Relaxed structures: Cd2HgCl6

Sheets with different numbers of layers were taken from layered Cd2HgCl6, stacked as in the bulk. Each sheet stands free in vacuum, and its atoms and in-plane lattice relaxed.

A sheet of Cd2HgCl6 (C2/m), 1 layer, relaxed in PBE+D3(BJ) (VASP):
9
Lattice="10.249 -0.0004 0 -0.7295 3.7978 0 0 0 15.9252" pbc="T T F"
Cl 1.143 0.219 6.479
Cl 7.644 1.468 6.484
Cl 4.022 2.741 6.507
Cd 3.307 0.635 7.973
Hg -0.365 1.899 7.963
Cd 6.213 3.162 7.952
Cl 5.498 1.056 9.418
Cl 1.875 2.329 9.441
Cl 8.377 3.578 9.446

A sheet of Cd2HgCl6 (C2/m), 2 layers, relaxed in PBE+D3(BJ) (VASP):
18
Lattice="10.2606 -0.0005 0 -0.7303 3.8024 0 0 0 21.7337" pbc="T T F"
Cl 1.142 0.219 6.443
Cl 7.655 1.47 6.448
Cl 4.028 2.745 6.465
Cd 3.311 0.636 7.928
Hg -0.364 1.901 7.927
Cd 6.22 3.166 7.911
Cl 5.502 1.057 9.365
Cl 1.88 2.332 9.387
Cl 8.386 3.582 9.396
Cl -0.315 1.911 12.337
Cl 6.19 3.16 12.347
Cl 3.298 0.633 12.369
Cd 5.489 1.054 13.806
Cd 1.851 2.327 13.823
Hg 8.434 3.591 13.807
Cl 1.146 0.22 15.286
Cl 7.658 1.471 15.291
Cl 4.042 2.748 15.269
